Relaxed structures: KTaO3

In KTaO3, one Ta atom in 7 was replaced by Y, Pd or Pt. All runs used one cell of 35 atoms, in which the atoms and the lattice relaxed.

Y substituting for Ta in KTaO3 (Pm-3m), 1 in 7, spin-polarized, relaxed in r2SCAN (VASP):
{"group": "R-3", "cell": {"a": 15.193, "c": 7.047}, "sites": [["K", "3a", 0, 0, 0], ["K", "18f", 0.0473, 0.2368, 0.6655], ["O", "9e", 0, 0.5, 0], ["O", "18f", 0.0237, 0.6219, 0.3417], ["O", "18f", 0.0246, 0.1277, 0.3159], ["O", "18f", 0.0731, 0.8543, 0.9998], ["Ta", "18f", 0.0479, 0.2393, 0.1649], ["Y", "3b", 0, 0, 0.5]]}

Y substituting for Ta in KTaO3 (Pm-3m), 1 in 7, spin-polarized, relaxed in PBEsol (VASP):
{"group": "R-3", "cell": {"a": 15.158, "c": 7.031}, "sites": [["K", "3a", 0, 0, 0], ["K", "18f", 0.0473, 0.2367, 0.6655], ["O", "9e", 0, 0.5, 0], ["O", "18f", 0.0235, 0.6219, 0.3414], ["O", "18f", 0.0243, 0.1273, 0.3164], ["O", "18f", 0.073, 0.8542, 0.9999], ["Ta", "18f", 0.0482, 0.2396, 0.1641], ["Y", "3b", 0, 0, 0.5]]}

Pd substituting for Ta in KTaO3 (Pm-3m), 1 in 7, spin-polarized, relaxed in r2SCAN (VASP):
{"group": "R-3", "cell": {"a": 14.921, "c": 6.907}, "sites": [["K", "3a", 0, 0, 0], ["K", "18f", 0.047, 0.2361, 0.6657], ["O", "9e", 0, 0.5, 0], ["O", "18f", 0.0222, 0.6187, 0.3313], ["O", "18f", 0.0232, 0.1196, 0.3321], ["O", "18f", 0.0727, 0.8575, 0.9995], ["Pd", "3b", 0, 0, 0.5], ["Ta", "18f", 0.0461, 0.2357, 0.1709]]}

Pd substituting for Ta in KTaO3 (Pm-3m), 1 in 7, spin-polarized, relaxed in PBEsol (VASP) (doubtful):
{"group": "R-3", "cell": {"a": 14.887, "c": 6.891}, "sites": [["K", "3a", 0, 0, 0], ["K", "18f", 0.0471, 0.2364, 0.666], ["O", "9e", 0, 0.5, 0], ["O", "18f", 0.022, 0.6185, 0.3306], ["O", "18f", 0.023, 0.1191, 0.3328], ["O", "18f", 0.0729, 0.8577, 0.9995], ["Pd", "3b", 0, 0, 0.5], ["Ta", "18f", 0.0461, 0.2355, 0.1713]]}

Pt substituting for Ta in KTaO3 (Pm-3m), 1 in 7, spin-polarized, relaxed in r2SCAN (VASP):
{"group": "R-3", "cell": {"a": 14.912, "c": 6.902}, "sites": [["K", "3a", 0, 0, 0], ["K", "18f", 0.0472, 0.2364, 0.6656], ["O", "9e", 0, 0.5, 0], ["O", "18f", 0.0225, 0.6185, 0.3312], ["O", "18f", 0.0232, 0.1189, 0.334], ["O", "18f", 0.0723, 0.8577, 0.9995], ["Pt", "3b", 0, 0, 0.5], ["Ta", "18f", 0.0474, 0.2377, 0.1671]]}

Pt substituting for Ta in KTaO3 (Pm-3m), 1 in 7, spin-polarized, relaxed in PBEsol (VASP):
{"group": "R-3", "cell": {"a": 14.879, "c": 6.89}, "sites": [["K", "3a", 0, 0, 0], ["K", "18f", 0.0473, 0.2369, 0.6662], ["O", "9e", 0, 0.5, 0], ["O", "18f", 0.0225, 0.6184, 0.3307], ["O", "18f", 0.0232, 0.1184, 0.3342], ["O", "18f", 0.0723, 0.8578, 0.9995], ["Pt", "3b", 0, 0, 0.5], ["Ta", "18f", 0.0471, 0.2373, 0.168]]}
